Relaxed structures: Ga2Al6N4Sb3As

In Ga2Al6N4Sb3As, every Ga atom was replaced by B or In. Each began in the structure of Ga2Al6N4Sb3As, and the atoms and the lattice relaxed within its symmetry.

In2Al6N4Sb3As (Cm), held on the lattice of Ga2Al6N4Sb3As, relaxed in PBEsol (VASP):
{"group": "Cm", "cell": {"a": 12.875, "b": 8.199, "c": 6.251, "beta": 118.63}, "sites": [["Al", "2a", 0.049, 0.5, 0.0598], ["Al", "2a", 0.0583, 0, 0.5644], ["Al", "4b", 0.2057, 0.2528, 0.4541], ["Al", "4b", 0.2119, 0.2396, 0.9635], ["As", "2a", 0.3522, 0, 0.1098], ["In", "2a", 0.0632, 0.5, 0.5534], ["In", "2a", 0.0726, 0, 0.0712], ["N", "4b", 0.1257, 0.2981, 0.1222], ["N", "4b", 0.1273, 0.2045, 0.6291], ["Sb", "2a", 0.3531, 0, 0.5896], ["Sb", "2a", 0.3552, 0.5, 0.6178], ["Sb", "2a", 0.3552, 0.5, 0.0962]]}
